Crystal record: In2BiSe (P4/mmm)

This crystal was built from In2SbSe (P4/mmm) by replacing Sb by Bi.

Method
Structure relaxed by r2SCAN in our DFT code. Relaxed separately: the hybrid HSE06 (our DFT code), PBEsol (our DFT code) and r2SCAN+SOC (our DFT code).

Computing times, on virtual CPUs of a shared AMD EPYC server
Method | k-points | One run
r2SCAN (our DFT code) | 9×9×7 | 42 s on 1 CPU
r2SCAN (VASP) | 9×9×7 | not given
PBEsol (our DFT code) | 9×9×7 | 26 s on 1 CPU
r2SCAN+SOC (our DFT code) | 9×9×7 | 77 s on 1 CPU
HSE06 (our DFT code) | 7×7×6 | 53 s on 4 CPUs
HISS (our DFT code) | 7×7×6 | 51 s on 4 CPUs
RPA@r2SCAN (VASP) | n/a | not given
One run is the wall time to compute the 4-atom cell from scratch, at fixed geometry with those k-points, plus any analysis of its bands, orbitals and charges, which differs between methods. The RPA's time for a cell covers about twenty starts of its program, on the primitive cell and several k-meshes, which count as one run.

HSE06 tends to make a metal's bands too wide and its moments too large, so a GGA is often nearer to measurement. The density of states is a broadened average over interpolated bands, and can be 20% or more from the value at the Fermi level itself.

Structure
{"space_group": "P4/mmm (No. 123)", "abc_angstrom": [4.308, 4.308, 6.029], "angles": [90, 90, 90], "sites": [["Se", "1c", 0.5, 0.5, 0], ["In", "1a", 0, 0, 0], ["In", "1d", 0.5, 0.5, 0.5], ["Bi", "1b", 0, 0, 0.5]]}

Stability
At 0 K, PBEsol finds it unstable, with imaginary vibration at the zone centre (down to 29i cm⁻¹). The RPA's numerical error is about 5 meV per atom in a crystal with a clear gap and 15 in one without, or at times three times that, so it doesn't resolve smaller differences. In RPA@r2SCAN (VASP), at the r2SCAN geometry, this crystal's formation energy from the elements is −0.235 eV/atom.

Properties
Property | Method and value
Formation energy (eV/atom) | r2SCAN gives −0.273, HSE06 gives −0.229, PBEsol gives −0.187, r2SCAN+SOC gives −0.268
Volume per atom (Å³) | r2SCAN gives 27.97, HSE06 gives 27.79, PBEsol gives 27.25, r2SCAN+SOC gives 28.18
Bulk modulus (GPa) | HSE06 gives 53, PBEsol gives 54
Density of states at E_F (states/eV per atom) | r2SCAN gives 0.35, HSE06 gives 0.31, PBEsol gives 0.37, r2SCAN+SOC gives 0.37
Shear modulus (GPa) | HSE06 gives 26
Debye temperature from elasticity (K) | HSE06 gives 202
Highest phonon at Γ (cm⁻¹) | HSE06 gives 141, PBEsol gives 148

It has no band gap in r2SCAN, and the states at the Fermi level are mainly Bi p, In s and Se p. It has none in HSE06 or HISS either. GAM in the program VASP disagrees on the volume per atom, giving 32.22 Å³.